Relaxed structures: Nb2Ti3C5

Films of Nb2Ti3C5 were cut with (100) or (110) faces. Each has the bulk's composition, and bare surfaces. Indices refer to the conventional cell of the ordered crystal (C2/m). On the cubic axes of the simpler crystal in which Ti and Nb aren't told apart, (100) is of the type {211} and (110) is of the type {321}. The in-plane lattice was held at the bulk's, and all atoms relaxed.

Nb2Ti3C5 (C2/m), relaxed in PBEsol:
{"group": "C2/m", "cell": {"a": 10.235, "b": 3.086, "c": 7.553, "beta": 119.61}, "sites": [["C", "2a", 0, 0, 0], ["C", "4i", 0.1017, 0.5, 0.4031], ["C", "4i", 0.2, 0, 0.7941], ["Nb", "4i", 0.0978, 0.5, 0.8971], ["Ti", "2c", 0, 0, 0.5], ["Ti", "4i", 0.203, 0, 0.3047]]}

Nb2Ti3C5 (C2/m), relaxed in r2SCAN+D3(BJ)-ATM:
{"group": "C2/m", "cell": {"a": 10.291, "b": 3.103, "c": 7.593, "beta": 119.63}, "sites": [["C", "2a", 0, 0, 0], ["C", "4i", 0.1017, 0.5, 0.4028], ["C", "4i", 0.1998, 0, 0.7943], ["Nb", "4i", 0.0972, 0.5, 0.897], ["Ti", "2c", 0, 0, 0.5], ["Ti", "4i", 0.2039, 0, 0.3054]]}

The (100) surface of Nb2Ti3C5 (C2/m), 8.9 Å film, relaxed in r2SCAN:
20
Lattice="7.6104 0 0 0 3.1097 0 0 0 21.0615" pbc="T T F"
C 0.016 1.555 6.686
Ti 3.916 1.555 6.703
C 4.995 0 7.334
Nb 1.124 0 7.397
C 2.588 1.555 8.237
Ti 6.38 1.555 8.277
C 0.006 0 9.172
Nb 3.809 0 9.205
Ti 1.269 1.555 10.125
C 5.14 1.555 10.105
Ti 6.374 0 10.937
C 2.503 0 10.956
C 0.027 1.555 11.889
Nb 3.834 1.555 11.856
Ti 1.263 0 12.785
C 5.055 0 12.825
C 2.648 1.555 13.728
Nb 6.52 1.555 13.664
C 0.017 0 14.376
Ti 3.727 0 14.359

The (100) surface of Nb2Ti3C5 (C2/m), 8.9 Å film, relaxed in PBEsol:
20
Lattice="7.5528 0 0 0 3.0863 0 0 0 21.0615" pbc="T T F"
C 0 1.543 6.7
Ti 3.898 1.543 6.725
Nb 1.122 0 7.431
C 4.982 0 7.357
C 2.56 1.543 8.245
Ti 6.324 1.543 8.311
C 0.008 0 9.186
Nb 3.784 0 9.216
Ti 1.26 1.543 10.122
C 5.102 1.543 10.108
Ti 6.325 0 10.94
C 2.483 0 10.953
Nb 3.801 1.543 11.846
C 0.025 1.543 11.875
Ti 1.262 0 12.75
C 5.025 0 12.816
Nb 6.463 1.543 13.631
C 2.603 1.543 13.705
Ti 3.687 0 14.336
C 0.033 0 14.361

The (100) surface of Nb2Ti3C5 (C2/m), 8.9 Å film, relaxed in r2SCAN+D3(BJ)-ATM:
20
Lattice="7.5926 0 0 0 3.1027 0 0 0 21.0615" pbc="T T F"
C 0.012 1.551 6.688
Ti 3.907 1.551 6.707
C 4.987 0 7.339
Nb 1.122 0 7.401
C 2.58 1.551 8.241
Ti 6.364 1.551 8.284
C 0.006 0 9.176
Nb 3.8 0 9.208
Ti 1.265 1.551 10.124
C 5.129 1.551 10.106
Ti 6.36 0 10.937
C 2.496 0 10.955
C 0.027 1.551 11.886
Nb 3.825 1.551 11.854
Ti 1.262 0 12.777
C 5.045 0 12.821
C 2.639 1.551 13.722
Nb 6.504 1.551 13.66
C 0.021 0 14.373
Ti 3.718 0 14.355

The (110) surface of Nb2Ti3C5 (C2/m), 8.7 Å film, relaxed in r2SCAN:
30
Lattice="5.3863 0.0005 0 -1.7849 6.7038 0 0 0 21.1774" pbc="T T F"
Nb 0.911 0.78 6.636
C 2.671 4.069 6.665
C -0.067 5.803 7.101
Ti 3.52 2.441 7.257
C 4.556 0.513 7.537
Ti 0.995 3.92 7.695
C 1.787 1.916 8.196
Ti 3.577 5.181 8.183
C 4.477 3.358 8.803
Nb 0.936 6.693 8.863
Nb -0.008 1.468 9.43
C 1.8 4.779 9.392
C -0.903 6.176 10.016
Ti 2.651 2.886 10.054
C 3.591 0.964 10.589
Ti 0.005 4.316 10.589
Ti 2.746 5.746 11.123
C 0.913 2.456 11.162
Nb 1.803 0.46 11.747
C 3.597 3.853 11.786
Nb 4.461 1.94 12.314
C 0.92 5.274 12.375
C 0.008 0.013 12.982
Ti 1.819 3.452 12.994
Ti -0.985 4.712 13.482
C 2.625 1.415 13.641
Ti 1.876 6.192 13.92
C 0.077 2.829 14.077
Nb 0.884 1.149 14.541
C 2.726 4.563 14.512

The (110) surface of Nb2Ti3C5 (C2/m), 8.7 Å film, relaxed in PBEsol:
30
Lattice="5.345 -0.0001 0 -1.772 6.6542 0 0 0 21.1774" pbc="T T F"
Nb 0.913 0.792 6.658
C 2.651 4.053 6.689
C -0.059 5.758 7.117
Ti 3.503 2.421 7.274
C 4.516 0.508 7.558
Ti 0.976 3.886 7.724
C 1.778 1.91 8.219
Ti 3.55 5.155 8.216
C 4.444 3.339 8.818
Nb 0.927 6.646 8.871
Nb -0.002 1.453 9.438
C 1.787 4.742 9.405
C -0.9 6.131 10.014
Ti 2.64 2.864 10.051
C 3.563 0.957 10.589
Ti 0.004 4.284 10.589
Ti 2.714 5.704 11.127
C 0.909 2.437 11.164
Nb 1.783 0.46 11.74
C 3.567 3.826 11.773
Nb 4.427 1.921 12.306
C 0.91 5.228 12.359
C 0.003 0.004 12.959
Ti 1.804 3.412 12.962
Ti -0.967 4.682 13.453
C 2.609 1.406 13.62
Ti 1.851 6.147 13.904
C 0.068 2.81 14.06
Nb 0.868 1.122 14.519
C 2.703 4.515 14.488

The (110) surface of Nb2Ti3C5 (C2/m), 8.7 Å film, relaxed in r2SCAN+D3(BJ)-ATM:
30
Lattice="5.3742 0.0003 0 -1.7812 6.6883 0 0 0 21.1774" pbc="T T F"
Nb 0.91 0.781 6.64
C 2.665 4.061 6.668
C -0.066 5.79 7.104
Ti 3.515 2.435 7.262
C 4.544 0.511 7.541
Ti 0.991 3.911 7.7
C 1.784 1.913 8.201
Ti 3.569 5.171 8.19
C 4.467 3.352 8.807
Nb 0.933 6.678 8.867
Nb -0.008 1.465 9.433
C 1.796 4.768 9.395
C -0.902 6.162 10.016
Ti 2.647 2.88 10.054
C 3.583 0.962 10.589
Ti 0.005 4.306 10.589
Ti 2.737 5.732 11.123
C 0.912 2.45 11.162
Nb 1.798 0.459 11.745
C 3.588 3.845 11.782
Nb 4.451 1.934 12.311
C 0.917 5.26 12.37
C 0.007 0.011 12.976
Ti 1.815 3.441 12.987
Ti -0.981 4.701 13.477
C 2.621 1.413 13.636
Ti 1.869 6.177 13.915
C 0.076 2.822 14.073
Nb 0.881 1.143 14.537
C 2.719 4.551 14.509
